Relaxed structures: Ni3AuIn2

One point defect at a time was put into Ni3AuIn2: In-on-Ni antisite; In vacancy (9-fold site); Au-on-In antisite (9-fold site). The perfect cell has 36 atoms. Its lattice was held, and the atoms relaxed.

Ni3AuIn2 (P-6m2), relaxed in r2SCAN:
{"group": "P-6m2", "cell": {"a": 5.146, "c": 4.328}, "sites": [["Au", "1b", 0, 0, 0.5], ["In", "1c", "1/3", "2/3", 0], ["In", "1f", "2/3", "1/3", 0.5], ["Ni", "3j", 0.3309, 0.1655, 0]]}

Ni3AuIn2 (P-6m2), relaxed in r2SCAN+rVV10:
{"group": "P-6m2", "cell": {"a": 5.123, "c": 4.308}, "sites": [["Au", "1b", 0, 0, 0.5], ["In", "1c", "1/3", "2/3", 0], ["In", "1f", "2/3", "1/3", 0.5], ["Ni", "3j", 0.331, 0.1655, 0]]}

A neutral In-on-Ni antisite in Ni3AuIn2 (P-6m2), 36-atom cell, relaxed in r2SCAN:
{"group": "Amm2", "cell": {"a": 8.655, "b": 15.438, "c": 8.913}, "sites": [["Au", "4c", 0.2578, 0, 0.316], ["Au", "8f", 0.2496, 0.1691, 0.8341], ["In", "2a", 0, 0, 0.4915], ["In", "2a", 0, 0, 0.9962], ["In", "2b", 0.5, 0, 0.0061], ["In", "4c", 0.2622, 0, 0.6945], ["In", "4d", 0, 0.178, 0.4947], ["In", "4e", 0.5, 0.1658, 0.5045], ["In", "8f", 0.2513, 0.168, 0.1649], ["Ni", "2b", 0.5, 0, 0.5009], ["Ni", "4d", 0, 0.0853, 0.7444], ["Ni", "4d", 0, 0.0859, 0.244], ["Ni", "4d", 0, 0.1624, 0.9959], ["Ni", "4d", 0, 0.2491, 0.7453], ["Ni", "4e", 0.5, 0.0859, 0.2527], ["Ni", "4e", 0.5, 0.0871, 0.7583], ["Ni", "4e", 0.5, 0.168, 0.0004], ["Ni", "4e", 0.5, 0.2497, 0.2539]]}

A neutral In-on-Ni antisite in Ni3AuIn2 (P-6m2), 36-atom cell, relaxed in PBEsol:
{"group": "Amm2", "cell": {"a": 8.609, "b": 15.362, "c": 8.869}, "sites": [["Au", "4c", 0.2577, 0, 0.6831], ["Au", "8f", 0.2497, 0.1692, 0.1658], ["In", "2a", 0, 0, 0.0036], ["In", "2a", 0, 0, 0.5079], ["In", "2b", 0.5, 0, 0.9945], ["In", "4c", 0.2617, 0, 0.3062], ["In", "4d", 0, 0.1777, 0.505], ["In", "4e", 0.5, 0.1658, 0.496], ["In", "8f", 0.2512, 0.1678, 0.8351], ["Ni", "2b", 0.5, 0, 0.4992], ["Ni", "4d", 0, 0.0854, 0.2553], ["Ni", "4d", 0, 0.0858, 0.7556], ["Ni", "4d", 0, 0.1624, 0.004], ["Ni", "4d", 0, 0.2491, 0.2544], ["Ni", "4e", 0.5, 0.0856, 0.7476], ["Ni", "4e", 0.5, 0.0872, 0.2422], ["Ni", "4e", 0.5, 0.1679, 0.9997], ["Ni", "4e", 0.5, 0.2498, 0.7464]]}

A neutral In-on-Ni antisite in Ni3AuIn2 (P-6m2), 36-atom cell, relaxed in r2SCAN+rVV10:
{"group": "Amm2", "cell": {"a": 8.617, "b": 15.369, "c": 8.873}, "sites": [["Au", "4c", 0.2577, 0, 0.3165], ["Au", "8f", 0.2496, 0.1692, 0.8342], ["In", "2a", 0, 0, 0.4919], ["In", "2a", 0, 0, 0.996], ["In", "2b", 0.5, 0, 0.0059], ["In", "4c", 0.2619, 0, 0.6942], ["In", "4d", 0, 0.1779, 0.4946], ["In", "4e", 0.5, 0.1658, 0.5044], ["In", "8f", 0.2512, 0.1679, 0.1649], ["Ni", "2b", 0.5, 0, 0.5011], ["Ni", "4d", 0, 0.0854, 0.7444], ["Ni", "4d", 0, 0.0858, 0.244], ["Ni", "4d", 0, 0.1624, 0.996], ["Ni", "4d", 0, 0.2491, 0.7452], ["Ni", "4e", 0.5, 0.0858, 0.2526], ["Ni", "4e", 0.5, 0.0871, 0.7581], ["Ni", "4e", 0.5, 0.168, 0.0005], ["Ni", "4e", 0.5, 0.2497, 0.2539]]}

A neutral In vacancy (9-fold site) in Ni3AuIn2 (P-6m2), 36-atom cell, relaxed in r2SCAN:
{"group": "P-62m", "cell": {"a": 8.913, "c": 8.655}, "sites": [["Au", "3f", 0, 0.6802, 0], ["Au", "3g", 0, 0.6664, 0.5], ["In", "1b", 0, 0, 0.5], ["In", "2c", "1/3", "2/3", 0], ["In", "2d", "1/3", "2/3", 0.5], ["In", "6i", 0, 0.3321, 0.2375], ["Ni", "6i", 0, 0.8368, 0.2511], ["Ni", "12l", 0.1646, 0.6673, 0.2481]]}

A neutral In vacancy (9-fold site) in Ni3AuIn2 (P-6m2), 36-atom cell, relaxed in PBEsol:
{"group": "P-62m", "cell": {"a": 8.869, "c": 8.609}, "sites": [["Au", "3f", 0, 0.3323, 0], ["Au", "3g", 0, 0.3211, 0.5], ["In", "1a", 0, 0, 0], ["In", "2c", "1/3", "2/3", 0], ["In", "2d", "1/3", "2/3", 0.5], ["In", "6i", 0, 0.6679, 0.2671], ["Ni", "6i", 0, 0.1632, 0.2499], ["Ni", "12l", 0.1644, 0.4973, 0.2515]]}

A neutral In vacancy (9-fold site) in Ni3AuIn2 (P-6m2), 36-atom cell, relaxed in r2SCAN+rVV10:
{"group": "P-62m", "cell": {"a": 8.873, "c": 8.617}, "sites": [["Au", "3f", 0, 0.6805, 0], ["Au", "3g", 0, 0.6675, 0.5], ["In", "1b", 0, 0, 0.5], ["In", "2c", "1/3", "2/3", 0], ["In", "2d", "1/3", "2/3", 0.5], ["In", "6i", 0, 0.3323, 0.2367], ["Ni", "6i", 0, 0.8372, 0.2501], ["Ni", "12l", 0.1645, 0.6673, 0.2483]]}

A neutral Au-on-In antisite (9-fold site) in Ni3AuIn2 (P-6m2), 36-atom cell, relaxed in r2SCAN:
{"group": "P-62m", "cell": {"a": 8.913, "c": 8.655}, "sites": [["Au", "1a", 0, 0, 0], ["Au", "3f", 0, 0.6672, 0], ["Au", "3g", 0, 0.6704, 0.5], ["In", "1b", 0, 0, 0.5], ["In", "2c", "1/3", "2/3", 0], ["In", "2d", "1/3", "2/3", 0.5], ["In", "6i", 0, 0.3328, 0.2466], ["Ni", "6i", 0, 0.8337, 0.2492], ["Ni", "12l", 0.165, 0.6664, 0.2501]]}

A neutral Au-on-In antisite (9-fold site) in Ni3AuIn2 (P-6m2), 36-atom cell, relaxed in PBEsol:
{"group": "P-62m", "cell": {"a": 8.869, "c": 8.609}, "sites": [["Au", "1b", 0, 0, 0.5], ["Au", "3f", 0, 0.3296, 0], ["Au", "3g", 0, 0.3312, 0.5], ["In", "1a", 0, 0, 0], ["In", "2c", "1/3", "2/3", 0], ["In", "2d", "1/3", "2/3", 0.5], ["In", "6i", 0, 0.6672, 0.2542], ["Ni", "6i", 0, 0.1662, 0.2509], ["Ni", "12l", 0.1649, 0.4985, 0.2499]]}

A neutral Au-on-In antisite (9-fold site) in Ni3AuIn2 (P-6m2), 36-atom cell, relaxed in r2SCAN+rVV10:
{"group": "P-62m", "cell": {"a": 8.873, "c": 8.617}, "sites": [["Au", "1a", 0, 0, 0], ["Au", "3f", 0, 0.6675, 0], ["Au", "3g", 0, 0.6704, 0.5], ["In", "1b", 0, 0, 0.5], ["In", "2c", "1/3", "2/3", 0], ["In", "2d", "1/3", "2/3", 0.5], ["In", "6i", 0, 0.3328, 0.2463], ["Ni", "6i", 0, 0.8337, 0.2492], ["Ni", "12l", 0.165, 0.6664, 0.2501]]}
